Relaxed structures: Li3MgW2Pd18

In Li3MgW2Pd18, every W atom was replaced by V, Cr, Mo or Re. Each began in the structure of Li3MgW2Pd18, and the atoms and the lattice relaxed within its symmetry.

Li3MgV2Pd18 (I4mm), spin-polarized, relaxed in PBEsol:
{"group": "I4mm", "cell": {"a": 5.438, "c": 22.992}, "sites": [["Li", "2a", 0, 0, 0.167], ["Li", "2a", 0, 0, 0.332], ["Li", "2a", 0, 0, 0.6677], ["Mg", "2a", 0, 0, 0.8321], ["Pd", "4b", 0, 0.5, 0.0008], ["Pd", "4b", 0, 0.5, 0.1651], ["Pd", "4b", 0, 0.5, 0.3342], ["Pd", "8c", 0.2489, 0.2489, 0.2486], ["Pd", "8c", 0.2497, 0.2497, 0.4201], ["Pd", "8c", 0.2498, 0.2498, 0.0813], ["V", "2a", 0, 0, 0.0002], ["V", "2a", 0, 0, 0.5008]]}

Li3MgCr2Pd18 (I4mm), spin-polarized, not the ground state, relaxed in PBEsol:
{"group": "I4mm", "cell": {"a": 5.44, "c": 23.01}, "sites": [["Cr", "2a", 0, 0, 0.0004], ["Cr", "2a", 0, 0, 0.501], ["Li", "2a", 0, 0, 0.1666], ["Li", "2a", 0, 0, 0.332], ["Li", "2a", 0, 0, 0.6676], ["Mg", "2a", 0, 0, 0.8323], ["Pd", "4b", 0, 0.5, 0.0009], ["Pd", "4b", 0, 0.5, 0.166], ["Pd", "4b", 0, 0.5, 0.3332], ["Pd", "8c", 0.2487, 0.2487, 0.2486], ["Pd", "8c", 0.2491, 0.2491, 0.4186], ["Pd", "8c", 0.25, 0.25, 0.5828]]}

Li3MgMo2Pd18 (I4mm), relaxed in PBEsol:
{"group": "I4mm", "cell": {"a": 5.462, "c": 23.096}, "sites": [["Li", "2a", 0, 0, 0.1686], ["Li", "2a", 0, 0, 0.3303], ["Li", "2a", 0, 0, 0.6694], ["Mg", "2a", 0, 0, 0.8306], ["Mo", "2a", 0, 0, 0.0007], ["Mo", "2a", 0, 0, 0.5008], ["Pd", "4b", 0, 0.5, 0.0006], ["Pd", "4b", 0, 0.5, 0.1657], ["Pd", "4b", 0, 0.5, 0.3337], ["Pd", "8c", 0.2487, 0.2487, 0.2486], ["Pd", "8c", 0.2497, 0.2497, 0.0824], ["Pd", "8c", 0.2498, 0.2498, 0.419]]}

Li3MgRe2Pd18 (I4mm), relaxed in PBEsol:
{"group": "I4mm", "cell": {"a": 5.446, "c": 23.141}, "sites": [["Li", "2a", 0, 0, 0.1686], ["Li", "2a", 0, 0, 0.33], ["Li", "2a", 0, 0, 0.6697], ["Mg", "2a", 0, 0, 0.8304], ["Pd", "4b", 0, 0.5, 0.0006], ["Pd", "4b", 0, 0.5, 0.1655], ["Pd", "4b", 0, 0.5, 0.3338], ["Pd", "8c", 0.2486, 0.2486, 0.2486], ["Pd", "8c", 0.2497, 0.2497, 0.0817], ["Pd", "8c", 0.2499, 0.2499, 0.4196], ["Re", "2a", 0, 0, 0.001], ["Re", "2a", 0, 0, 0.5007]]}
